Monoclinic Ti5Te from first principles

This crystal was built from Zr5Te (C2/m) by replacing Zr by Ti.

r2SCAN: meta-GGA DFT (our DFT code), gave the structure
HSE06: hybrid DFT (our DFT code), relaxed for itself
PBEsol: plane-wave DFT (our DFT code), relaxed for itself
SOGGA: plane-wave DFT (VASP), relaxed for itself

Computing times, on virtual CPUs of a shared AMD EPYC server
Method | k-points | One run
r2SCAN (our DFT code) | 11×11×7 | 1.8 min on 1 CPU
PBEsol (our DFT code) | 11×11×7 | 69 s on 1 CPU
SOGGA (VASP) | 11×11×7 | not given
r2SCAN+SOC (our DFT code) | 11×11×7 | 1.8 min on 4 CPUs
HSE06 (our DFT code) | 9×9×6 | 1.9 min on 6 CPUs
One run is the wall time to compute the 6-atom cell from scratch, at fixed geometry with those k-points, plus any analysis of its bands, orbitals and charges, which differs between methods.

The cell's proportions changed by 25% as it relaxed. HSE06 tends to make a metal's bands too wide and its moments too large, so a GGA is often nearer to measurement. SOGGA is a GGA for solids, which keeps the gradient expansion to second order. The density of states is a broadened average over interpolated bands, and can be 20% or more from the value at the Fermi level itself.

The crystal is monoclinic (C2/m). Its primitive cell in POSCAR format:
Ti5Te
1.0
4.9083 -1.8493 -0.1749
4.9083 1.8493 -0.1749
-1.6957 0 5.9192
Ti Te
5 1
Direct
0 0 0
0.3271 0.3271 0.1534
0.6729 0.6729 0.8466
0.3299 0.3299 0.6743
0.6701 0.6701 0.3257
0 0 0.5

At 0 K, r2SCAN finds no imaginary vibration at the zone centre.

Property | Method and value
Formation energy (eV/atom) | r2SCAN gives −0.248, HSE06 gives −0.264, PBEsol gives −0.249, SOGGA gives −0.268
Volume per atom (Å³) | r2SCAN gives 17.73, HSE06 gives 17.52, PBEsol gives 17.16, SOGGA gives 17.00
Bulk modulus (GPa) | PBEsol gives 119
Density of states at E_F (states/eV per atom) | r2SCAN gives 0.96, HSE06 gives 0.47, PBEsol gives 1.19, SOGGA gives 1.18
Shear modulus (GPa) | PBEsol gives 53
Debye temperature from elasticity (K) | PBEsol gives 386
Highest phonon at Γ (cm⁻¹) | r2SCAN gives 274, PBEsol gives 267

It has no band gap in r2SCAN, and the states at the Fermi level are mainly Ti d. It has none in HSE06 either. The machine-learned potential SevenNet-l3i5 has no result, as it relaxes the parent to another structure.